Y2GaAlAs4 (Cm)

This crystal was built from In2GaAlN4 (Cm; itself made from GaN by substitution) by replacing In by Y, then replacing N by As.

Method
Structure relaxed by PBEsol in the program VASP. Also run on that structure: the hybrid HSE06@PBE (GPAW) and r2SCAN (GPAW).

Computing times, on virtual CPUs of a shared server
Method | k-points | One run
PBEsol (VASP) | 6×4×6 | not given
r2SCAN (GPAW) | 6×4×6 | 15 min on 8 CPUs
HSE06@PBE (GPAW) | 4×2×4 | 6.3 min on 4 CPUs
One run is the wall time to compute the 8-atom cell from scratch, at fixed geometry with those k-points, plus any analysis of its bands, orbitals and charges, which differs between methods.

The HSE06@PBE k-mesh misses a band edge, which was reached by a step of 0.09 eV along the PBEsol bands. In PBEsol, the valence edge lies off the points of symmetry and was only roughly located, which at times puts the hole mass 10% or more off.

Properties
Property | Method and value
Band gap (eV) | PBEsol gives 0.41, HSE06@PBE gives 1.07, r2SCAN gives 0.80
Formation energy (eV/atom) | PBEsol gives −0.533
Volume per atom (Å³) | PBEsol gives 27.84
Harmonic-mean electron mass (m_e) | PBEsol gives 0.086
Harmonic-mean hole mass (m_e) | PBEsol gives 1.29

In PBEsol the gap is indirect; the valence edge is mainly As p. The machine-learned potential PET-OMat-S has no result, as it relaxes the crystal to another structure.

Structure
The crystal is monoclinic, Cm (No. 8), with a = 16.051 Å, b = 4.226 Å, c = 7.303 Å, β = 116.0°. Its sites are As 2a (0.0522, 0, 0.712), 2a (0.3287, 0, 0.662), 2a (0.5495, 0, 0.213), 2a (0.8274, 0, 0.166); Al 2a (0.9969, 0, 0.328); Ga 2a (0.4992, 0, 0.829); Y 2a (0.2494, 0, 0.920), 2a (0.7466, 0, 0.420). Y has 4 As at 2.69 to 2.85 Å; Al has 4 As at 2.45 to 2.55 Å; Ga has 4 As at 2.46 to 2.56 Å.